Relaxed structures: Y3Sc2

Films of Y3Sc2 with (11-20) faces were cut to different thicknesses. Each has the bulk's composition, and bare surfaces. Indices refer to the conventional cell of the ordered crystal (R-3m). On the cubic axes of the simpler crystal in which Sc and Y aren't told apart, (11-20) is of the type {110}. The in-plane lattice was held at the bulk's, and all atoms relaxed.

Y3Sc2 (R-3m), relaxed in PBEsol:
{"group": "R-3m", "cell": {"a": 3.415, "c": 41.27}, "sites": [["Sc", "6c", 0, 0, 0.399], ["Y", "3a", 0, 0, 0], ["Y", "6c", 0, 0, 0.2024]]}

The (11-20) surface of Y3Sc2 (R-3m), 3.4 Å film, relaxed in r2SCAN:
10
Lattice="14.2022 -0.0033 0 -0.8589 5.9931 0 0 0 14.7074" pbc="T T F"
Y 5.574 1.4 6.366
Y 7.769 4.59 6.366
Y -0.429 2.997 6.603
Sc 11.096 0.974 6.817
Sc 2.247 5.016 6.817
Sc 2.676 2.019 7.89
Sc 10.667 3.971 7.89
Y 0 0 8.105
Y 8.198 1.593 8.341
Y 5.145 4.397 8.341

The (11-20) surface of Y3Sc2 (R-3m), 3.4 Å film, relaxed in PBEsol:
10
Lattice="13.8972 0.0001 0 -0.8391 5.8545 0 0 0 14.7074" pbc="T T F"
Y 5.445 1.388 6.379
Y 7.613 4.467 6.379
Y -0.42 2.927 6.577
Sc 10.896 0.873 6.833
Sc 2.162 4.982 6.833
Sc 2.581 2.054 7.875
Sc 10.477 3.8 7.875
Y 0 0 8.13
Y 8.032 1.539 8.329
Y 5.026 4.315 8.329

The (11-20) surface of Y3Sc2 (R-3m), 5.1 Å film, relaxed in r2SCAN:
15
Lattice="14.2022 -0.0033 0 -0.8589 5.9931 0 0 0 16.4148" pbc="T T F"
Y 5.237 1.894 6.506
Y -0.429 2.997 6.516
Y 8.106 4.096 6.506
Sc 11.256 0.657 6.731
Sc 2.087 5.333 6.731
Y 0 0 8.207
Y 8.363 1.183 8.207
Sc 2.457 2.402 8.207
Sc 10.886 3.588 8.207
Y 4.98 4.807 8.207
Sc 11.256 0.657 9.684
Sc 2.087 5.333 9.684
Y 5.237 1.894 9.909
Y -0.429 2.997 9.899
Y 8.106 4.096 9.909

The (11-20) surface of Y3Sc2 (R-3m), 5.1 Å film, relaxed in PBEsol:
15
Lattice="13.8972 0.0001 0 -0.8391 5.8545 0 0 0 16.4148" pbc="T T F"
Y 5.152 1.832 6.538
Y -0.42 2.927 6.546
Y 7.906 4.023 6.538
Sc 11.024 0.644 6.737
Sc 2.034 5.211 6.737
Y 0 0 8.207
Y 8.184 1.152 8.207
Sc 2.405 2.337 8.207
Sc 10.653 3.518 8.207
Y 4.874 4.702 8.207
Sc 11.024 0.644 9.678
Sc 2.034 5.211 9.678
Y 5.152 1.832 9.876
Y -0.42 2.927 9.869
Y 7.906 4.023 9.876

The (11-20) surface of Y3Sc2 (R-3m), 6.8 Å film, relaxed in r2SCAN:
20
Lattice="14.2022 -0.0033 0 -0.8589 5.9931 0 0 0 18.1222" pbc="T T F"
Y 5.238 1.873 6.401
Y -0.429 2.997 6.421
Y 8.105 4.117 6.401
Sc 11.26 0.705 6.693
Sc 2.083 5.285 6.693
Y 0 0 8.24
Y 8.391 1.21 8.236
Y 4.952 4.78 8.236
Sc 2.475 2.373 8.286
Sc 10.869 3.617 8.286
Sc 11.298 0.62 9.837
Sc 2.045 5.369 9.837
Y 5.381 1.783 9.886
Y -0.429 2.997 9.883
Y 7.962 4.207 9.886
Sc 2.512 2.288 11.429
Sc 10.831 3.702 11.429
Y 0 0 11.702
Y 8.535 1.12 11.721
Y 4.808 4.87 11.721

The (11-20) surface of Y3Sc2 (R-3m), 6.8 Å film, relaxed in PBEsol:
20
Lattice="13.8972 0.0001 0 -0.8391 5.8545 0 0 0 18.1222" pbc="T T F"
Y 5.178 1.789 6.467
Y -0.42 2.927 6.489
Y 7.881 4.066 6.467
Sc 11.041 0.651 6.726
Sc 2.017 5.203 6.726
Y 0 0 8.263
Y 8.211 1.187 8.253
Sc 2.419 2.326 8.294
Sc 10.639 3.529 8.294
Y 4.847 4.667 8.253
Sc 11.059 0.601 9.828
Sc 2 5.253 9.828
Y 5.267 1.74 9.87
Y -0.42 2.927 9.859
Y 7.791 4.115 9.87
Sc 2.437 2.276 11.396
Sc 10.622 3.579 11.396
Y 0 0 11.633
Y 8.3 1.139 11.655
Y 4.758 4.716 11.655
